Relaxed structures: BaAl2O4

Shear strain was applied to BaAl2O4 between [1-100] and [0001]. The strain is the decrease of the right angle between them, in hundredths of a radian. Only the atoms relaxed in the strained cells.

BaAl2O4 (P6322), +1.8% shear strain between [1-100] and [0001], relaxed in r2SCAN:
{"group": "C2", "cell": {"a": 9.014, "b": 5.204, "c": 8.895, "beta": 91.03}, "sites": [["Al", "4c", 0.1664, 0.5018, 0.0542], ["Al", "4c", 0.1667, 0.4989, 0.4458], ["Ba", "4c", 0.0004, 0.0024, 0.7499], ["O", "2a", 0, 0.6528, 0], ["O", "2b", 0, 0.3569, 0.5], ["O", "4c", 0.1663, 0.482, 0.2499], ["O", "4c", 0.1771, 0.8256, 0.4928], ["O", "4c", 0.1773, 0.1845, 0.9906]]}

BaAl2O4 (P6322), +1.8% shear strain between [1-100] and [0001], relaxed in PBEsol:
{"group": "C2", "cell": {"a": 8.979, "b": 5.184, "c": 8.876, "beta": 91.03}, "sites": [["Al", "4c", 0.166, 0.5044, 0.0538], ["Al", "4c", 0.1669, 0.4971, 0.4461], ["Ba", "4c", 0.001, 0.0052, 0.7495], ["O", "2a", 0, 0.6631, 0], ["O", "2b", 0, 0.3505, 0.5], ["O", "4c", 0.1659, 0.4695, 0.2498], ["O", "4c", 0.1747, 0.1889, 0.9836], ["O", "4c", 0.1748, 0.8282, 0.4891]]}

BaAl2O4 (P6322), +1.8% shear strain between [1-100] and [0001], relaxed in r2SCAN+D3(BJ)-ATM:
{"group": "C2", "cell": {"a": 8.987, "b": 5.188, "c": 8.877, "beta": 91.03}, "sites": [["Al", "4c", 0.1664, 0.5017, 0.0541], ["Al", "4c", 0.1667, 0.499, 0.4459], ["Ba", "4c", 0.0003, 0.0021, 0.7499], ["O", "2a", 0, 0.6539, 0], ["O", "2b", 0, 0.3555, 0.5], ["O", "4c", 0.1663, 0.4831, 0.25], ["O", "4c", 0.1764, 0.8261, 0.4932], ["O", "4c", 0.1766, 0.1832, 0.9912]]}

BaAl2O4 (P6322), +3.6% shear strain between [1-100] and [0001], relaxed in r2SCAN:
{"group": "C2", "cell": {"a": 9.015, "b": 5.204, "c": 8.896, "beta": 92.06}, "sites": [["Al", "4c", 0.1659, 0.5059, 0.0545], ["Al", "4c", 0.1665, 0.4953, 0.4453], ["Ba", "4c", 0.0015, 0.0027, 0.7491], ["O", "2a", 0, 0.6614, 0], ["O", "2b", 0, 0.3568, 0.5], ["O", "4c", 0.165, 0.4671, 0.2496], ["O", "4c", 0.1776, 0.8235, 0.4883], ["O", "4c", 0.1788, 0.1964, 0.9803]]}

BaAl2O4 (P6322), +3.6% shear strain between [1-100] and [0001], relaxed in PBEsol:
{"group": "C2", "cell": {"a": 8.98, "b": 5.184, "c": 8.877, "beta": 92.06}, "sites": [["Al", "4c", 0.1654, 0.5121, 0.0544], ["Al", "4c", 0.1665, 0.4901, 0.4451], ["Ba", "4c", 0.0038, 0.0034, 0.7474], ["O", "2a", 0, 0.6758, 0], ["O", "2b", 0, 0.3469, 0.5], ["O", "4c", 0.164, 0.451, 0.2488], ["O", "4c", 0.1755, 0.8219, 0.4856], ["O", "4c", 0.1781, 0.2102, 0.9678]]}

BaAl2O4 (P6322), +3.6% shear strain between [1-100] and [0001], relaxed in r2SCAN+D3(BJ)-ATM:
{"group": "C2", "cell": {"a": 8.988, "b": 5.188, "c": 8.878, "beta": 92.06}, "sites": [["Al", "4c", 0.1659, 0.5058, 0.0544], ["Al", "4c", 0.1665, 0.4955, 0.4455], ["Ba", "4c", 0.0014, 0.0022, 0.7492], ["O", "2a", 0, 0.6625, 0], ["O", "2b", 0, 0.3553, 0.5], ["O", "4c", 0.165, 0.4685, 0.2496], ["O", "4c", 0.1768, 0.8241, 0.489], ["O", "4c", 0.178, 0.1949, 0.9812]]}

BaAl2O4 (P6322), +5.4% shear strain between [1-100] and [0001], relaxed in r2SCAN:
{"group": "C2", "cell": {"a": 9.017, "b": 5.204, "c": 8.898, "beta": 93.09}, "sites": [["Al", "4c", 0.1655, 0.5106, 0.0548], ["Al", "4c", 0.1661, 0.4909, 0.4447], ["Ba", "4c", 0.0032, 0.0008, 0.7479], ["O", "2a", 0, 0.6697, 0], ["O", "2b", 0, 0.3551, 0.5], ["O", "4c", 0.1637, 0.4564, 0.249], ["O", "4c", 0.1778, 0.8195, 0.4861], ["O", "4c", 0.1809, 0.2093, 0.9711]]}

BaAl2O4 (P6322), +5.4% shear strain between [1-100] and [0001], relaxed in PBEsol:
{"group": "C2", "cell": {"a": 8.982, "b": 5.184, "c": 8.879, "beta": 93.09}, "sites": [["Al", "4c", 0.1652, 0.5161, 0.0546], ["Al", "4c", 0.1661, 0.486, 0.4444], ["Ba", "4c", 0.0057, 0.0007, 0.746], ["O", "2a", 0, 0.6824, 0], ["O", "2b", 0, 0.3455, 0.5], ["O", "4c", 0.1631, 0.4428, 0.248], ["O", "4c", 0.1756, 0.818, 0.4841], ["O", "4c", 0.1807, 0.2224, 0.9599]]}

BaAl2O4 (P6322), +5.4% shear strain between [1-100] and [0001], relaxed in r2SCAN+D3(BJ)-ATM:
{"group": "C2", "cell": {"a": 8.99, "b": 5.188, "c": 8.88, "beta": 93.09}, "sites": [["Al", "4c", 0.1655, 0.5111, 0.0547], ["Al", "4c", 0.1661, 0.4906, 0.4448], ["Ba", "4c", 0.0031, 0.0001, 0.7478], ["O", "2a", 0, 0.6716, 0], ["O", "2b", 0, 0.3531, 0.5], ["O", "4c", 0.1635, 0.4569, 0.2489], ["O", "4c", 0.1771, 0.8197, 0.4867], ["O", "4c", 0.1803, 0.2093, 0.971]]}
